Relaxed structures: Ge2O3

In Ge2O3, every O atom was replaced by S or Se. Each began in the structure of Ge2O3, and the atoms and the lattice relaxed within its symmetry.

Ge2O3 (R-3), relaxed in rev-vdW-DF2 (VASP):
{"group": "R-3", "cell": {"a": 4.909, "c": 19.659}, "sites": [["Ge", "6c", 0, 0, 0.1044], ["Ge", "6c", 0, 0, 0.3332], ["O", "18f", 0.0005, 0.6476, 0.0535]]}

Ge2S3 (R-3), relaxed in rev-vdW-DF2 (VASP):
{"group": "R-3", "cell": {"a": 6.2, "c": 18.579}, "sites": [["Ge", "6c", 0, 0, 0.1321], ["Ge", "6c", 0, 0, 0.331], ["S", "18f", 0.0032, 0.6328, 0.077]]}

Ge2Se3 (R-3), relaxed in rev-vdW-DF2 (VASP):
{"group": "R-3", "cell": {"a": 6.68, "c": 18.333}, "sites": [["Ge", "6c", 0, 0, 0.1559], ["Ge", "6c", 0, 0, 0.3448], ["Se", "18f", 0.0008, 0.6867, 0.7499]]}
